Relaxed structures: Pd2Tl3

Biaxial strain was applied to Pd2Tl3 in the (10-10) plane. Positive strain is tensile. The atoms and the rest of the lattice relaxed, so that the only stress is the imposed one.

Pd2Tl3 (P-3m1), relaxed in TM (VASP):
{"group": "P-3m1", "cell": {"a": 4.701, "c": 5.636}, "sites": [["Pd", "2d", "1/3", "2/3", 0.1375], ["Tl", "1a", 0, 0, 0], ["Tl", "2d", "1/3", "2/3", 0.6398]]}

Pd2Tl3 (P-3m1), relaxed in vdW-DF (SIESTA):
{"group": "P-3m1", "cell": {"a": 4.969, "c": 5.909}, "sites": [["Pd", "2d", "1/3", "2/3", 0.1357], ["Tl", "1a", 0, 0, 0], ["Tl", "2d", "1/3", "2/3", 0.6406]]}

Pd2Tl3 (P-3m1), -0.8% biaxial strain in the (10-10) plane, relaxed in r2SCAN (our DFT code):
{"group": "C2/m", "cell": {"a": 8.34, "b": 4.728, "c": 5.606, "beta": 90.23}, "sites": [["Pd", "4i", 0.1678, 0.5, 0.1368], ["Tl", "2a", 0, 0, 0], ["Tl", "4i", 0.1656, 0.5, 0.6394]]}

Pd2Tl3 (P-3m1), -0.8% biaxial strain in the (10-10) plane, relaxed in PBEsol (our DFT code):
{"group": "C2/m", "cell": {"a": 8.231, "b": 4.669, "c": 5.564, "beta": 90.16}, "sites": [["Pd", "4i", 0.1678, 0.5, 0.1372], ["Tl", "2a", 0, 0, 0], ["Tl", "4i", 0.1655, 0.5, 0.6393]]}

Pd2Tl3 (P-3m1), -0.8% biaxial strain in the (10-10) plane, relaxed in TM (VASP):
{"group": "C2/m", "cell": {"a": 8.219, "b": 4.664, "c": 5.59, "beta": 90.14}, "sites": [["Pd", "4i", 0.1679, 0.5, 0.1372], ["Tl", "2a", 0, 0, 0], ["Tl", "4i", 0.1653, 0.5, 0.6393]]}

Pd2Tl3 (P-3m1), -0.8% biaxial strain in the (10-10) plane, relaxed in HSE06 (our DFT code):
{"group": "C2/m", "cell": {"a": 8.355, "b": 4.737, "c": 5.589, "beta": 90.15}, "sites": [["Pd", "4i", 0.1674, 0.5, 0.137], ["Tl", "2a", 0, 0, 0], ["Tl", "4i", 0.1657, 0.5, 0.6407]]}

Pd2Tl3 (P-3m1), -1.6% biaxial strain in the (10-10) plane, relaxed in r2SCAN (our DFT code):
{"group": "C2/m", "cell": {"a": 8.436, "b": 4.69, "c": 5.561, "beta": 90.54}, "sites": [["Pd", "4i", 0.169, 0.5, 0.1362], ["Tl", "2a", 0, 0, 0], ["Tl", "4i", 0.1645, 0.5, 0.6385]]}

Pd2Tl3 (P-3m1), -1.6% biaxial strain in the (10-10) plane, relaxed in PBEsol (our DFT code):
{"group": "C2/m", "cell": {"a": 8.318, "b": 4.631, "c": 5.519, "beta": 90.38}, "sites": [["Pd", "4i", 0.169, 0.5, 0.1368], ["Tl", "2a", 0, 0, 0], ["Tl", "4i", 0.1643, 0.5, 0.6387]]}

Pd2Tl3 (P-3m1), -1.6% biaxial strain in the (10-10) plane, relaxed in TM (VASP):
{"group": "C2/m", "cell": {"a": 8.302, "b": 4.626, "c": 5.545, "beta": 90.32}, "sites": [["Pd", "4i", 0.1691, 0.5, 0.1369], ["Tl", "2a", 0, 0, 0], ["Tl", "4i", 0.1639, 0.5, 0.6387]]}

Pd2Tl3 (P-3m1), -1.6% biaxial strain in the (10-10) plane, relaxed in HSE06 (our DFT code):
{"group": "C2/m", "cell": {"a": 8.446, "b": 4.699, "c": 5.544, "beta": 90.39}, "sites": [["Pd", "4i", 0.1682, 0.5, 0.1363], ["Tl", "2a", 0, 0, 0], ["Tl", "4i", 0.1647, 0.5, 0.6398]]}

Pd2Tl3 (P-3m1), -2.4% biaxial strain in the (10-10) plane, relaxed in r2SCAN (our DFT code):
{"group": "C2/m", "cell": {"a": 8.547, "b": 4.652, "c": 5.515, "beta": 90.97}, "sites": [["Pd", "4i", 0.1701, 0.5, 0.1353], ["Tl", "2a", 0, 0, 0], ["Tl", "4i", 0.1634, 0.5, 0.6374]]}

Pd2Tl3 (P-3m1), -2.4% biaxial strain in the (10-10) plane, relaxed in PBEsol (our DFT code):
{"group": "C2/m", "cell": {"a": 8.422, "b": 4.594, "c": 5.473, "beta": 90.77}, "sites": [["Pd", "4i", 0.1703, 0.5, 0.136], ["Tl", "2a", 0, 0, 0], ["Tl", "4i", 0.1629, 0.5, 0.6377]]}

Pd2Tl3 (P-3m1), -2.4% biaxial strain in the (10-10) plane, relaxed in TM (VASP):
{"group": "C2/m", "cell": {"a": 8.396, "b": 4.589, "c": 5.499, "beta": 90.58}, "sites": [["Pd", "4i", 0.1704, 0.5, 0.1364], ["Tl", "2a", 0, 0, 0], ["Tl", "4i", 0.1625, 0.5, 0.638]]}

Pd2Tl3 (P-3m1), -2.4% biaxial strain in the (10-10) plane, relaxed in HSE06 (our DFT code):
{"group": "C2/m", "cell": {"a": 8.542, "b": 4.661, "c": 5.498, "beta": 90.79}, "sites": [["Pd", "4i", 0.169, 0.5, 0.1355], ["Tl", "2a", 0, 0, 0], ["Tl", "4i", 0.1637, 0.5, 0.6388]]}

Pd2Tl3 (P-3m1), -2.4% biaxial strain in the (10-10) plane, relaxed in vdW-DF (SIESTA):
{"group": "C2/m", "cell": {"a": 8.926, "b": 4.849, "c": 5.769, "beta": 91.22}, "sites": [["Pd", "4i", 0.1715, 0.5, 0.1344], ["Tl", "2a", 0, 0, 0], ["Tl", "4i", 0.163, 0.5, 0.6376]]}

Pd2Tl3 (P-3m1), -2.4% biaxial strain in the (10-10) plane, other dimensions held, relaxed in r2SCAN (our DFT code):
{"group": "C2/m", "cell": {"a": 8.255, "b": 4.652, "c": 5.516, "beta": 90.0}, "sites": [["Pd", "4i", 0.168, 0.5, 0.1386], ["Tl", "2a", 0, 0, 0], ["Tl", "4i", 0.165, 0.5, 0.6392]]}

Pd2Tl3 (P-3m1), -2.4% biaxial strain in the (10-10) plane, other dimensions held, relaxed in PBEsol (our DFT code):
{"group": "C2/m", "cell": {"a": 8.152, "b": 4.594, "c": 5.474, "beta": 90.0}, "sites": [["Pd", "4i", 0.1682, 0.5, 0.1388], ["Tl", "2a", 0, 0, 0], ["Tl", "4i", 0.1648, 0.5, 0.6391]]}

Pd2Tl3 (P-3m1), -2.4% biaxial strain in the (10-10) plane, other dimensions held, relaxed in TM (VASP):
{"group": "C2/m", "cell": {"a": 8.143, "b": 4.589, "c": 5.5, "beta": 90.0}, "sites": [["Pd", "4i", 0.1682, 0.5, 0.1387], ["Tl", "2a", 0, 0, 0], ["Tl", "4i", 0.1646, 0.5, 0.639]]}

Pd2Tl3 (P-3m1), -2.4% biaxial strain in the (10-10) plane, other dimensions held, relaxed in HSE06 (our DFT code):
{"group": "C2/m", "cell": {"a": 8.272, "b": 4.661, "c": 5.499, "beta": 90.0}, "sites": [["Pd", "4i", 0.1677, 0.5, 0.1385], ["Tl", "2a", 0, 0, 0], ["Tl", "4i", 0.1651, 0.5, 0.6403]]}
